Relaxed structures: BaCuO2

One point defect at a time was put into BaCuO2: O vacancy; He interstitial. The perfect cell has 36 atoms. Its lattice was held, and the atoms relaxed.

BaCuO2 (started in P3121), relaxed in r2SCAN+D3(BJ):
{"group": "P3_1", "cell": {"a": 5.665, "c": 6.908}, "sites": [["Ba", "3a", 0.3466, 0.3466, 0.6667], ["Cu", "3a", 0, 0.614, 0.8333], ["O", "3a", 0.1524, 0.4661, 0.0331], ["O", "3a", 0.4659, 0.1523, 0.3002]]}

A neutral O vacancy in BaCuO2 (P3121), 36-atom cell, relaxed in r2SCAN:
35
Lattice="5.695 0 6.9344 -2.8475 4.932 6.9344 -2.8475 -4.932 6.9344" pbc="T T T"
Cu -1.109 -1.875 3.425
Ba -1.008 1.693 4.588
Cu 2.147 -0.045 5.794
O 1.737 -1.654 6.649
Ba -1.032 -1.653 6.913
O -2.146 0.855 7.068
O 3.516 0.72 7.179
Cu -1.06 1.783 8.176
O -2.381 -2.566 9.023
O 0.488 2.277 8.977
Ba 1.982 -0.025 9.24
Ba -3.729 0.008 9.266
Ba -0.913 -4.87 9.382
O -2.389 2.746 9.405
O 0.415 -2.2 9.471
Cu -1.13 -1.867 10.444
Cu 1.794 3.075 10.404
O 3.527 -0.699 11.328
O -2.332 -0.86 11.446
Ba -0.868 1.772 11.444
O 0.629 4.158 11.354
Ba 1.813 -3.216 11.541
O -4.131 1.435 11.672
O -1.143 -3.437 11.789
O 1.748 1.554 11.76
Cu 2.172 -0.006 12.662
Cu -3.185 0.295 12.738
O 1.787 -1.537 13.629
Ba -0.874 -1.79 13.896
Ba 1.759 3.193 13.892
O -2.222 0.485 14.294
Cu 1.786 -3.05 15.035
Cu -1.14 1.834 15.022
O 0.417 2.322 15.912
O 0.502 -2.237 16.416

A neutral O vacancy in BaCuO2 (P3121), 36-atom cell, relaxed in PBEsol:
35
Lattice="5.6531 0 6.8713 -2.8266 4.8957 6.8713 -2.8266 -4.8957 6.8713" pbc="T T T"
Cu -1.1 -1.877 3.4
Ba -0.998 1.7 4.556
Cu 2.132 -0.044 5.754
O 1.699 -1.658 6.575
Ba -1.023 -1.633 6.84
O -2.135 0.846 7.007
O 3.494 0.686 7.118
Cu -1.064 1.778 8.12
O -2.336 -2.566 8.924
O 0.516 2.221 8.874
Ba -3.704 0.006 9.181
Ba 1.981 -0.034 9.166
Ba -0.928 -4.823 9.306
O -2.352 2.738 9.322
O 0.441 -2.16 9.396
Cu -1.117 -1.844 10.343
Cu 1.774 3.049 10.292
O 3.546 -0.653 11.223
O 0.626 4.145 11.238
O -2.315 -0.83 11.33
Ba -0.855 1.751 11.34
Ba 1.788 -3.207 11.434
O -4.133 1.431 11.577
O -1.169 -3.407 11.695
O 1.708 1.546 11.66
Cu 2.16 -0.01 12.542
Cu -3.165 0.306 12.63
O 1.75 -1.536 13.49
Ba -0.866 -1.768 13.761
Ba 1.743 3.162 13.763
O -2.217 0.452 14.19
Cu 1.771 -3.03 14.897
Cu -1.144 1.817 14.883
O 0.43 2.277 15.759
O 0.522 -2.191 16.272

A neutral O vacancy in BaCuO2 (P3121), 36-atom cell, relaxed in r2SCAN+D3(BJ):
35
Lattice="5.6647 0 6.9081 -2.8324 4.9058 6.9081 -2.8324 -4.9058 6.9081" pbc="T T T"
Cu -1.1 -1.858 3.411
Ba -1.001 1.689 4.578
Cu 2.124 -0.047 5.775
O 1.728 -1.656 6.624
Ba -1.019 -1.644 6.885
O -2.134 0.85 7.031
O 3.498 0.711 7.147
Cu -1.044 1.771 8.135
O 0.49 2.273 8.945
O -2.363 -2.548 8.993
Ba -3.709 0.011 9.224
Ba 1.969 -0.021 9.204
Ba -0.923 -4.849 9.35
O 0.419 -2.186 9.431
O -2.376 2.715 9.364
Cu -1.116 -1.846 10.406
Cu 1.786 3.069 10.363
O 3.505 -0.693 11.286
O 0.622 4.141 11.315
O -2.319 -0.847 11.407
Ba -0.871 1.745 11.402
Ba 1.803 -3.201 11.497
O -4.106 1.436 11.628
O -1.139 -3.413 11.745
O 1.738 1.551 11.71
Cu 2.15 -0.005 12.615
Cu -3.193 0.279 12.701
O 1.778 -1.532 13.584
Ba -0.868 -1.774 13.842
Ba 1.763 3.183 13.832
O -2.223 0.476 14.25
Cu 1.783 -3.043 14.98
Cu -1.127 1.814 14.965
O 0.423 2.312 15.849
O 0.502 -2.228 16.351

A neutral He interstitial in BaCuO2 (P3121), 36-atom cell, relaxed in r2SCAN:
37
Lattice="5.695 0 6.9344 -2.8475 4.932 6.9344 -2.8475 -4.932 6.9344" pbc="T T T"
Cu -1.088 -1.911 3.483
Ba -0.984 1.666 4.645
Cu 2.206 0.012 5.821
O 1.769 -1.547 6.715
O -1.005 3.345 6.673
He -2.503 -4.344 6.932
Ba -0.985 -1.72 6.937
O -2.217 0.759 7.167
O 3.405 0.788 7.235
Cu -1.088 1.909 8.078
O -2.414 -2.623 9.02
O 0.446 2.307 9.042
Ba -3.713 0.015 9.257
Ba 1.957 -0.02 9.281
O 0.44 -2.318 9.464
O -2.393 2.665 9.453
Cu -1.118 -1.944 10.386
Cu 1.744 3.02 10.438
O -2.202 -0.756 11.293
O 3.485 -0.782 11.354
O 0.66 4.196 11.369
Ba 1.851 -3.213 11.536
Ba -0.988 1.737 11.545
O -1.061 -3.387 11.801
O -3.873 1.519 11.778
O 1.724 1.505 11.802
Cu -3.378 -0.045 12.666
Cu 2.184 -0.03 12.729
O 1.77 -1.588 13.639
Ba -0.99 -1.729 13.886
Ba 1.82 3.15 13.884
O -2.244 0.736 14.119
Cu -1.108 1.879 15.03
Cu 1.662 -2.959 15.095
O 0.438 2.27 15.971
Ba -3.685 -0.023 16.216
O 0.469 -2.286 16.482

A neutral He interstitial in BaCuO2 (P3121), 36-atom cell, relaxed in PBEsol:
37
Lattice="5.6531 0 6.8713 -2.8266 4.8957 6.8713 -2.8266 -4.8957 6.8713" pbc="T T T"
Cu -1.082 -1.898 3.449
Ba -0.976 1.646 4.601
Cu 2.189 0.01 5.771
O 1.721 -1.548 6.644
O -1.038 3.315 6.594
He -2.497 -4.327 6.863
Ba -0.978 -1.707 6.876
O -2.186 0.715 7.11
O 3.39 0.744 7.19
Cu -1.079 1.895 8.002
O -2.373 -2.64 8.927
O 0.465 2.264 8.953
Ba -3.682 0.018 9.173
Ba 1.931 -0.024 9.201
O 0.464 -2.287 9.389
O -2.357 2.676 9.369
Cu -1.104 -1.931 10.292
Cu 1.728 3.001 10.344
O -2.147 -0.699 11.173
O 3.461 -0.749 11.242
O 0.662 4.198 11.261
Ba 1.844 -3.193 11.432
Ba -0.981 1.727 11.435
O -1.093 -3.359 11.704
O -3.876 1.517 11.682
O 1.679 1.5 11.704
Cu -3.348 -0.047 12.545
Cu 2.166 -0.028 12.617
O 1.72 -1.583 13.505
Ba -0.981 -1.716 13.759
Ba 1.811 3.133 13.757
O -2.212 0.694 14.003
Cu -1.096 1.866 14.887
Cu 1.644 -2.939 14.968
O 0.459 2.235 15.814
Ba -3.661 -0.019 16.069
O 0.491 -2.213 16.353

A neutral He interstitial in BaCuO2 (P3121), 36-atom cell, relaxed in r2SCAN+D3(BJ):
37
Lattice="5.6647 0 6.9081 -2.8324 4.9058 6.9081 -2.8324 -4.9058 6.9081" pbc="T T T"
Cu -1.076 -1.89 3.469
Ba -0.975 1.651 4.628
Cu 2.18 0.011 5.798
O 1.755 -1.545 6.692
O -1.011 3.325 6.652
He -2.481 -4.308 6.909
Ba -0.976 -1.705 6.911
O -2.205 0.746 7.137
O 3.39 0.774 7.203
Cu -1.076 1.887 8.048
O -2.395 -2.611 8.989
O 0.45 2.293 9.009
Ba -3.7 0.016 9.219
Ba 1.94 -0.021 9.245
O 0.444 -2.307 9.425
O -2.375 2.649 9.415
Cu -1.104 -1.922 10.346
Cu 1.74 3.013 10.399
O 3.463 -0.773 11.314
O -2.192 -0.748 11.253
O 0.651 4.177 11.329
Ba 1.845 -3.202 11.494
Ba -0.98 1.72 11.502
O -3.859 1.515 11.73
O -1.059 -3.365 11.755
O 1.715 1.503 11.755
Cu -3.375 -0.047 12.616
Cu 2.16 -0.029 12.681
O 1.756 -1.583 13.591
Ba -0.981 -1.712 13.833
Ba 1.816 3.144 13.831
O -2.234 0.727 14.062
Cu 1.658 -2.956 15.04
Cu -1.095 1.858 14.972
O 0.442 2.262 15.912
Ba -3.673 -0.022 16.154
O 0.47 -2.274 16.417
